Relaxed structures: Li2CdPd

The amount of In in Li2CdPd was varied, by putting it in place of one Cd atom in cells of 32 and 16 atoms. In each cell the atoms and the lattice relaxed.

Li2CdPd (Fm-3m), relaxed in PBEsol (Quantum ESPRESSO):
{"group": "Fm-3m", "cell": {"a": 6.144}, "sites": [["Cd", "4a", 0, 0, 0], ["Li", "8c", 0.25, 0.25, 0.25], ["Pd", "4b", 0, 0, 0.5]]}

Li2CdPd (Fm-3m), relaxed in SCAN (GPAW):
{"group": "Fm-3m", "cell": {"a": 6.175}, "sites": [["Cd", "4a", 0, 0, 0], ["Li", "8c", 0.25, 0.25, 0.25], ["Pd", "4b", 0, 0, 0.5]]}

Li2CdPd (Fm-3m), relaxed in AM05 (SIESTA):
{"group": "Fm-3m", "cell": {"a": 6.162}, "sites": [["Cd", "4a", 0, 0, 0], ["Li", "8c", 0.25, 0.25, 0.25], ["Pd", "4b", 0, 0, 0.5]]}

In substituting for Cd in Li2CdPd (Fm-3m), 12.5% In, relaxed in r2SCAN (VASP):
{"group": "Fm-3m", "cell": {"a": 12.42}, "sites": [["Cd", "4b", 0, 0, 0.5], ["Cd", "24d", 0, 0.25, 0.25], ["In", "4a", 0, 0, 0], ["Li", "32f", 0.1248, 0.1248, 0.3752], ["Li", "32f", 0.1265, 0.1265, 0.1265], ["Pd", "8c", 0.25, 0.25, 0.25], ["Pd", "24e", 0, 0, 0.2475]]}

In substituting for Cd in Li2CdPd (Fm-3m), 12.5% In, relaxed in PBEsol (Quantum ESPRESSO):
{"group": "Fm-3m", "cell": {"a": 12.302}, "sites": [["Cd", "4b", 0, 0, 0.5], ["Cd", "24d", 0, 0.25, 0.25], ["In", "4a", 0, 0, 0], ["Li", "32f", 0.1247, 0.1247, 0.3753], ["Li", "32f", 0.1263, 0.1263, 0.1263], ["Pd", "8c", 0.25, 0.25, 0.25], ["Pd", "24e", 0, 0, 0.2475]]}

In substituting for Cd in Li2CdPd (Fm-3m), 12.5% In, relaxed in PBE (VASP):
{"group": "Fm-3m", "cell": {"a": 12.561}, "sites": [["Cd", "4b", 0, 0, 0.5], ["Cd", "24d", 0, 0.25, 0.25], ["In", "4a", 0, 0, 0], ["Li", "32f", 0.1247, 0.1247, 0.3753], ["Li", "32f", 0.1263, 0.1263, 0.1263], ["Pd", "8c", 0.25, 0.25, 0.25], ["Pd", "24e", 0, 0, 0.2473]]}

In substituting for Cd in Li2CdPd (Fm-3m), 12.5% In, relaxed in AM05 (SIESTA):
{"group": "Fm-3m", "cell": {"a": 12.341}, "sites": [["Cd", "4b", 0, 0, 0.5], ["Cd", "24d", 0, 0.25, 0.25], ["In", "4a", 0, 0, 0], ["Li", "32f", 0.1247, 0.1247, 0.3753], ["Li", "32f", 0.1265, 0.1265, 0.1265], ["Pd", "8c", 0.25, 0.25, 0.25], ["Pd", "24e", 0, 0, 0.2479]]}

In substituting for Cd in Li2CdPd (Fm-3m), 25% In, relaxed in r2SCAN (VASP):
{"group": "Pm-3m", "cell": {"a": 6.203}, "sites": [["Cd", "3c", 0, 0.5, 0.5], ["In", "1a", 0, 0, 0], ["Li", "8g", 0.2531, 0.2531, 0.2531], ["Pd", "1b", 0.5, 0.5, 0.5], ["Pd", "3d", 0, 0, 0.5]]}

In substituting for Cd in Li2CdPd (Fm-3m), 25% In, relaxed in PBEsol (Quantum ESPRESSO):
{"group": "Pm-3m", "cell": {"a": 6.143}, "sites": [["Cd", "3c", 0, 0.5, 0.5], ["In", "1a", 0, 0, 0], ["Li", "8g", 0.2528, 0.2528, 0.2528], ["Pd", "1b", 0.5, 0.5, 0.5], ["Pd", "3d", 0, 0, 0.5]]}

In substituting for Cd in Li2CdPd (Fm-3m), 25% In, relaxed in PBE (VASP):
{"group": "Pm-3m", "cell": {"a": 6.272}, "sites": [["Cd", "3c", 0, 0.5, 0.5], ["In", "1a", 0, 0, 0], ["Li", "8g", 0.2528, 0.2528, 0.2528], ["Pd", "1b", 0.5, 0.5, 0.5], ["Pd", "3d", 0, 0, 0.5]]}

In substituting for Cd in Li2CdPd (Fm-3m), 25% In, relaxed in SCAN (GPAW):
{"group": "Pm-3m", "cell": {"a": 6.181}, "sites": [["Cd", "3c", 0, 0.5, 0.5], ["In", "1a", 0, 0, 0], ["Li", "8g", 0.252, 0.252, 0.252], ["Pd", "1b", 0.5, 0.5, 0.5], ["Pd", "3d", 0, 0, 0.5]]}

In substituting for Cd in Li2CdPd (Fm-3m), 25% In, relaxed in AM05 (SIESTA):
{"group": "Pm-3m", "cell": {"a": 6.163}, "sites": [["Cd", "3c", 0, 0.5, 0.5], ["In", "1a", 0, 0, 0], ["Li", "8g", 0.2531, 0.2531, 0.2531], ["Pd", "1b", 0.5, 0.5, 0.5], ["Pd", "3d", 0, 0, 0.5]]}
